Relaxed structures: LiFeAs

Films of LiFeAs with (100) faces were cut to different thicknesses. Each has the bulk's composition, and bare surfaces. The in-plane lattice was held at the bulk's, and all atoms relaxed.

LiFeAs (P4/nmm), spin-polarized, relaxed in PBE (Quantum ESPRESSO):
{"group": "P4/nmm", "origin": 2, "cell": {"a": 3.782, "c": 6.132}, "sites": [["As", "2c", 0.25, 0.25, 0.7261], ["Fe", "2b", 0.25, 0.75, 0.5], ["Li", "2c", 0.25, 0.25, 0.1669]]}

The (100) surface of LiFeAs (P4/nmm), 5.7 Å film, spin-polarized, relaxed in PBE (Quantum ESPRESSO):
9
Lattice="3.781 0 0 0 6.1322 0 0 0 16.7794" pbc="T T F"
As 1.891 1.683 6.404
Li 1.891 5.147 6.524
Fe 0 2.941 6.797
Li 0 0.987 8.39
Fe 1.891 3.076 8.39
As 0 4.651 8.39
Fe 0 2.941 9.982
Li 1.891 5.147 10.256
As 1.891 1.683 10.376

The (100) surface of LiFeAs (P4/nmm), 7.6 Å film, spin-polarized, relaxed in PBE (Quantum ESPRESSO):
12
Lattice="3.781 0 0 0 6.1322 0 0 0 18.6691" pbc="T T F"
As 1.891 1.605 6.399
Li 1.891 5.112 6.553
Fe 0 2.887 6.817
Li 0 0.977 8.421
Fe 1.891 3.062 8.387
As 0 4.585 8.454
As 1.891 1.547 10.216
Li 1.891 5.155 10.248
Fe 0 3.07 10.282
Fe 1.891 3.246 11.853
Li 0 1.02 12.116
As 0 4.527 12.27
